Relaxed structures: SiO2

Biaxial strain was applied to SiO2 in the (100) plane. Positive strain is tensile. The atoms and the rest of the lattice relaxed, so that the only stress is the imposed one.

SiO2 (I-42d), relaxed in WC (ABINIT):
{"group": "I-42d", "cell": {"a": 5.051, "c": 7.342}, "sites": [["O", "8d", 0.0794, 0.75, 0.125], ["Si", "4a", 0, 0, 0]]}

SiO2 (I-42d), relaxed in OFR2 (VASP):
{"group": "I-42d", "cell": {"a": 4.882, "c": 7.324}, "sites": [["O", "8d", 0.114, 0.75, 0.125], ["Si", "4a", 0, 0, 0]]}

SiO2 (I-42d), +1.5% biaxial strain in the (100) plane, relaxed in r2SCAN (VASP) (doubtful):
{"group": "I2_12_12_1", "cell": {"a": 4.987, "b": 5.037, "c": 7.435}, "sites": [["O", "4a", 0.082, 0, 0.75], ["O", "4b", 0.25, 0.3324, 0.5], ["Si", "4c", 0, 0.25, 0.6257]]}

SiO2 (I-42d), +1.5% biaxial strain in the (100) plane, relaxed in PBEsol (Quantum ESPRESSO):
{"group": "I2_12_12_1", "cell": {"a": 5.004, "b": 5.054, "c": 7.449}, "sites": [["O", "4a", 0.0844, 0, 0.75], ["O", "4b", 0.25, 0.3349, 0.5], ["Si", "4c", 0, 0.25, 0.6257]]}

SiO2 (I-42d), +1.5% biaxial strain in the (100) plane, relaxed in OFR2 (VASP):
{"group": "I2_12_12_1", "cell": {"a": 4.905, "b": 4.954, "c": 7.435}, "sites": [["O", "4a", 0.1025, 0, 0.75], ["O", "4b", 0.25, 0.3528, 0.5], ["Si", "4c", 0, 0.25, 0.6256]]}

SiO2 (I-42d), +1.5% biaxial strain in the (100) plane, relaxed in HSE06 (VASP):
{"group": "I2_12_12_1", "cell": {"a": 5.062, "b": 5.111, "c": 7.445}, "sites": [["O", "4a", 0.0645, 0, 0.75], ["O", "4b", 0.25, 0.315, 0.5], ["Si", "4c", 0, 0.25, 0.6257]]}

SiO2 (I-42d), +3% biaxial strain in the (100) plane, relaxed in r2SCAN (VASP) (doubtful):
{"group": "I2_12_12_1", "cell": {"a": 5.02, "b": 5.111, "c": 7.545}, "sites": [["O", "4a", 0.0658, 0, 0.75], ["O", "4b", 0.25, 0.3169, 0.5], ["Si", "4c", 0, 0.25, 0.6262]]}

SiO2 (I-42d), +3% biaxial strain in the (100) plane, relaxed in PBEsol (Quantum ESPRESSO):
{"group": "I2_12_12_1", "cell": {"a": 5.035, "b": 5.129, "c": 7.559}, "sites": [["O", "4a", 0.0688, 0, 0.75], ["O", "4b", 0.25, 0.32, 0.5], ["Si", "4c", 0, 0.25, 0.6263]]}

SiO2 (I-42d), +3% biaxial strain in the (100) plane, relaxed in OFR2 (VASP):
{"group": "I2_12_12_1", "cell": {"a": 4.919, "b": 5.027, "c": 7.545}, "sites": [["O", "4a", 0.0909, 0, 0.75], ["O", "4b", 0.25, 0.3419, 0.5], ["Si", "4c", 0, 0.25, 0.6264]]}

SiO2 (I-42d), +3% biaxial strain in the (100) plane, relaxed in HSE06 (VASP):
{"group": "I2_12_12_1", "cell": {"a": 5.096, "b": 5.186, "c": 7.555}, "sites": [["O", "4a", 0.043, 0, 0.75], ["O", "4b", 0.25, 0.294, 0.5], ["Si", "4c", 0, 0.25, 0.6263]]}

SiO2 (I-42d), +4.5% biaxial strain in the (100) plane, relaxed in r2SCAN (VASP) (doubtful):
{"group": "I2_12_12_1", "cell": {"a": 5.062, "b": 5.186, "c": 7.655}, "sites": [["O", "4a", 0.0444, 0, 0.75], ["O", "4b", 0.25, 0.296, 0.5], ["Si", "4c", 0, 0.25, 0.6267]]}

SiO2 (I-42d), +4.5% biaxial strain in the (100) plane, relaxed in PBEsol (Quantum ESPRESSO):
{"group": "I2_12_12_1", "cell": {"a": 5.073, "b": 5.203, "c": 7.669}, "sites": [["O", "4a", 0.0486, 0, 0.75], ["O", "4b", 0.25, 0.3004, 0.5], ["Si", "4c", 0, 0.25, 0.6268]]}

SiO2 (I-42d), +4.5% biaxial strain in the (100) plane, relaxed in OFR2 (VASP):
{"group": "I2_12_12_1", "cell": {"a": 4.957, "b": 5.1, "c": 7.655}, "sites": [["O", "4a", 0.0755, 0, 0.75], ["O", "4b", 0.25, 0.3274, 0.5], ["Si", "4c", 0, 0.25, 0.6268]]}

SiO2 (I-42d), +4.5% biaxial strain in the (100) plane, other dimensions held, relaxed in r2SCAN (VASP):
{"group": "I2_12_12_1", "cell": {"a": 4.962, "b": 5.186, "c": 7.655}, "sites": [["O", "4a", 0.0568, 0, 0.75], ["O", "4b", 0.25, 0.31, 0.5], ["Si", "4c", 0, 0.25, 0.6279]]}

SiO2 (I-42d), +4.5% biaxial strain in the (100) plane, other dimensions held, relaxed in PBEsol (Quantum ESPRESSO):
{"group": "I2_12_12_1", "cell": {"a": 4.979, "b": 5.203, "c": 7.669}, "sites": [["O", "4a", 0.0596, 0, 0.75], ["O", "4b", 0.25, 0.313, 0.5], ["Si", "4c", 0, 0.25, 0.6279]]}

SiO2 (I-42d), +4.5% biaxial strain in the (100) plane, other dimensions held, relaxed in OFR2 (VASP):
{"group": "I2_12_12_1", "cell": {"a": 4.881, "b": 5.1, "c": 7.655}, "sites": [["O", "4a", 0.0822, 0, 0.75], ["O", "4b", 0.25, 0.3352, 0.5], ["Si", "4c", 0, 0.25, 0.6277]]}

SiO2 (I-42d), +4.5% biaxial strain in the (100) plane, other dimensions held, relaxed in HSE06 (VASP):
{"group": "I2_12_12_1", "cell": {"a": 5.035, "b": 5.262, "c": 7.665}, "sites": [["O", "4a", 0.0308, 0, 0.75], ["O", "4b", 0.25, 0.2832, 0.5], ["Si", "4c", 0, 0.25, 0.6281]]}
